Relaxed structures: Mg4SiGe

In Mg4SiGe, a fraction x of the Ge atoms was replaced by Sn. Every composition used one cell of 12 atoms with 2 of these sites, and the atoms and the lattice relaxed.

Mg4SiGe (P4/mmm), relaxed in optB88-vdW (SIESTA):
{"group": "P4/mmm", "cell": {"a": 4.53, "c": 6.407}, "sites": [["Ge", "1d", 0.5, 0.5, 0.5], ["Mg", "4i", 0, 0.5, 0.2491], ["Si", "1a", 0, 0, 0]]}

Mg8SnSi2Ge (I4/mmm), relaxed in optB88-vdW (SIESTA):
{"group": "I4/mmm", "cell": {"a": 6.507, "c": 12.996}, "sites": [["Ge", "2b", 0, 0, 0.5], ["Mg", "16m", 0.2435, 0.2435, 0.3723], ["Si", "4d", 0, 0.5, 0.25], ["Sn", "2a", 0, 0, 0]]}

Mg4SnSi (P4/mmm), relaxed in PBE (VASP):
{"group": "P4/mmm", "cell": {"a": 4.643, "c": 6.622}, "sites": [["Mg", "4i", 0, 0.5, 0.2383], ["Si", "1a", 0, 0, 0], ["Sn", "1d", 0.5, 0.5, 0.5]]}

Mg4SnSi (P4/mmm), relaxed in optB88-vdW (SIESTA):
{"group": "P4/mmm", "cell": {"a": 4.661, "c": 6.626}, "sites": [["Mg", "4i", 0, 0.5, 0.2397], ["Si", "1a", 0, 0, 0], ["Sn", "1d", 0.5, 0.5, 0.5]]}
